Relaxed structures: LaPd5P

In LaPd5P, one La atom in 4 was replaced by Ca or Ba. All runs used one cell of 28 atoms, in which the atoms and the lattice relaxed.

LaPd5P (P4/mmm), relaxed in vdW-DF2 (VASP):
{"group": "P4/mmm", "cell": {"a": 4.259, "c": 7.514}, "sites": [["La", "1a", 0, 0, 0], ["P", "1d", 0.5, 0.5, 0.5], ["Pd", "1c", 0.5, 0.5, 0], ["Pd", "4i", 0, 0.5, 0.3064]]}

LaPd5P (P4/mmm), relaxed in r2SCAN+SOC (our DFT code):
{"group": "P4/mmm", "cell": {"a": 4.086, "c": 7.188}, "sites": [["La", "1a", 0, 0, 0], ["P", "1d", 0.5, 0.5, 0.5], ["Pd", "1c", 0.5, 0.5, 0], ["Pd", "4i", 0, 0.5, 0.3071]]}

Ca substituting for La in LaPd5P (P4/mmm), 1 in 4, relaxed in r2SCAN (our DFT code):
{"group": "I4/mmm", "cell": {"a": 8.109, "c": 14.365}, "sites": [["Ca", "2a", 0, 0, 0], ["La", "2b", 0, 0, 0.5], ["La", "4c", 0, 0.5, 0], ["P", "8f", 0.25, 0.25, 0.25], ["Pd", "8h", 0.2473, 0.2473, 0], ["Pd", "16n", 0, 0.2474, 0.153], ["Pd", "16n", 0, 0.2501, 0.3461]]}

Ca substituting for La in LaPd5P (P4/mmm), 1 in 4, relaxed in PBEsol (our DFT code):
{"group": "I4/mmm", "cell": {"a": 8.032, "c": 14.216}, "sites": [["Ca", "2a", 0, 0, 0], ["La", "2b", 0, 0, 0.5], ["La", "4c", 0, 0.5, 0], ["P", "8f", 0.25, 0.25, 0.25], ["Pd", "8h", 0.2477, 0.2477, 0], ["Pd", "16n", 0, 0.248, 0.1528], ["Pd", "16n", 0, 0.2502, 0.3467]]}

Ca substituting for La in LaPd5P (P4/mmm), 1 in 4, relaxed in vdW-DF2 (VASP):
{"group": "I4/mmm", "cell": {"a": 8.446, "c": 15.021}, "sites": [["Ca", "2a", 0, 0, 0], ["La", "2b", 0, 0, 0.5], ["La", "4c", 0, 0.5, 0], ["P", "8f", 0.25, 0.25, 0.25], ["Pd", "8h", 0.2464, 0.2464, 0], ["Pd", "16n", 0, 0.2469, 0.1521], ["Pd", "16n", 0, 0.2503, 0.3462]]}

Ca substituting for La in LaPd5P (P4/mmm), 1 in 4, relaxed in r2SCAN+SOC (our DFT code):
{"group": "I4/mmm", "cell": {"a": 8.109, "c": 14.367}, "sites": [["Ca", "2a", 0, 0, 0], ["La", "2b", 0, 0, 0.5], ["La", "4c", 0, 0.5, 0], ["P", "8f", 0.25, 0.25, 0.25], ["Pd", "8h", 0.2473, 0.2473, 0], ["Pd", "16n", 0, 0.2475, 0.153], ["Pd", "16n", 0, 0.2501, 0.3461]]}

Ca substituting for La in LaPd5P (P4/mmm), 1 in 4, relaxed in HSE06 (our DFT code):
{"group": "I4/mmm", "cell": {"a": 8.1, "c": 14.335}, "sites": [["Ca", "2a", 0, 0, 0], ["La", "2b", 0, 0, 0.5], ["La", "4c", 0, 0.5, 0], ["P", "8f", 0.25, 0.25, 0.25], ["Pd", "8h", 0.2479, 0.2479, 0], ["Pd", "16n", 0, 0.2479, 0.1535], ["Pd", "16n", 0, 0.2499, 0.3461]]}

Ba substituting for La in LaPd5P (P4/mmm), 1 in 4, relaxed in r2SCAN (our DFT code):
{"group": "I4/mmm", "cell": {"a": 8.177, "c": 14.503}, "sites": [["Ba", "2a", 0, 0, 0], ["La", "2b", 0, 0, 0.5], ["La", "4c", 0, 0.5, 0], ["P", "8f", 0.25, 0.25, 0.25], ["Pd", "8h", 0.2457, 0.2457, 0.5], ["Pd", "16n", 0, 0.2491, 0.3475], ["Pd", "16n", 0, 0.2556, 0.157]]}

Ba substituting for La in LaPd5P (P4/mmm), 1 in 4, relaxed in PBEsol (our DFT code):
{"group": "I4/mmm", "cell": {"a": 8.089, "c": 14.33}, "sites": [["Ba", "2a", 0, 0, 0], ["La", "2b", 0, 0, 0.5], ["La", "4c", 0, 0.5, 0], ["P", "8f", 0.25, 0.25, 0.25], ["Pd", "8h", 0.2466, 0.2466, 0.5], ["Pd", "16n", 0, 0.2493, 0.3474], ["Pd", "16n", 0, 0.2543, 0.1559]]}

Ba substituting for La in LaPd5P (P4/mmm), 1 in 4, relaxed in vdW-DF2 (VASP):
{"group": "I4/mmm", "cell": {"a": 8.529, "c": 15.198}, "sites": [["Ba", "2a", 0, 0, 0], ["La", "2b", 0, 0, 0.5], ["La", "4c", 0, 0.5, 0], ["P", "8f", 0.25, 0.25, 0.25], ["Pd", "8h", 0.2444, 0.2444, 0.5], ["Pd", "16n", 0, 0.249, 0.3483], ["Pd", "16n", 0, 0.2569, 0.1578]]}

Ba substituting for La in LaPd5P (P4/mmm), 1 in 4, relaxed in r2SCAN+SOC (our DFT code):
{"group": "I4/mmm", "cell": {"a": 8.176, "c": 14.503}, "sites": [["Ba", "2a", 0, 0, 0], ["La", "2b", 0, 0, 0.5], ["La", "4c", 0, 0.5, 0], ["P", "8f", 0.25, 0.25, 0.25], ["Pd", "8h", 0.2457, 0.2457, 0.5], ["Pd", "16n", 0, 0.249, 0.3474], ["Pd", "16n", 0, 0.2555, 0.157]]}

Ba substituting for La in LaPd5P (P4/mmm), 1 in 4, relaxed in HSE06 (our DFT code):
{"group": "I4/mmm", "cell": {"a": 8.164, "c": 14.465}, "sites": [["Ba", "2a", 0, 0, 0], ["La", "2b", 0, 0, 0.5], ["La", "4c", 0, 0.5, 0], ["P", "8f", 0.25, 0.25, 0.25], ["Pd", "8h", 0.246, 0.246, 0.5], ["Pd", "16n", 0, 0.2489, 0.3474], ["Pd", "16n", 0, 0.2556, 0.1572]]}
